Crystal record: Ta2WIr (Fm-3m)

This crystal was modelled from Ta2WRu (Fm-3m) by replacing Ru by Ir.

How was it computed?
r2SCAN: meta-GGA DFT (our DFT code), gave the structure
HSE06: hybrid DFT (our DFT code), relaxed for itself

Computing times, on virtual CPUs of a shared AMD EPYC server
Method | k-points | One run
r2SCAN (our DFT code) | 9×9×9 | 15 s on 1 CPU
OFR2 (VASP) | 9×9×9 | not given
rSCAN (VASP) | 9×9×9 | not given
HSE06 (our DFT code) | 7×7×7 | 35 s on 2 CPUs
One run is the wall time to compute the 4-atom cell from scratch, at fixed geometry with those k-points, plus any analysis of its bands, orbitals and charges, which differs between methods.

The plasma energy is the unscreened one, from the bands' slopes on the Fermi surface, which was sampled on a fine grid of its own, and not on the k-mesh. It is not the plasmon's energy, which is shifted by transitions between bands. Among metals that have been measured, Drude fits to optical data mostly come within 10% of such values for simple and noble metals. They are up to about 40% lower for transition metals and their compounds, and lower still for strongly correlated ones. Spin-orbit coupling can matter with Ir, Ta and W: in tests on metals with 5d elements, it lowered the plasma energy by 5% typically and 17% at most. The resistivity is only the part that phonons cause in a perfect, ordered crystal, by the Boltzmann equation with harmonic phonons and no thermal expansion. In tests, half of 74 compounds measured 1.1 to 2 times r2SCAN's value, or 1.2 to 2.1 times PBEsol's, in part from their defects. A quarter measured more, carbides often several times as much, and a few about a third less than was computed. Spin-orbit coupling is left out, and can matter with Ir or Ta or W: in tests with Ta, W, Re, Ir and Pt, leaving it out put the resistivity 4 to 36% low. HSE06 tends to make a metal's bands too wide and its moments too large, so a GGA is often nearer to measurement.

Where are the atoms?
The crystal is cubic (Fm-3m). Its primitive cell in JSON:
{"lattice_angstrom": [[0.0, 3.1996, 3.1996], [3.1996, 0.0, 3.1996], [3.1996, 3.1996, 0.0]], "species": ["Ir", "Ta", "Ta", "W"], "fractional": [[0.5, 0.5, 0.5], [0.25, 0.25, 0.25], [0.75, 0.75, 0.75], [0.0, 0.0, 0.0]]}

What is known of its stability?
At 0 K, r2SCAN finds no imaginary vibration in a supercell of 256 atoms, though the machine-learned potential SevenNet-l3i5 finds a vibration that is very soft or unstable.

What does the calculation predict?
Formation energy (eV/atom): r2SCAN gives −0.347, HSE06 gives −0.394
Volume per atom (Å³): r2SCAN gives 16.38, HSE06 gives 16.31
Resistivity from phonons at 300 K (mean over directions), in μΩ cm: r2SCAN gives 29.9
Drude plasma energy (mean over directions), in eV: r2SCAN gives 5.35

It has no band gap in r2SCAN, and the states at the Fermi level are mainly Ta d and Ir d. It has none in HSE06 either.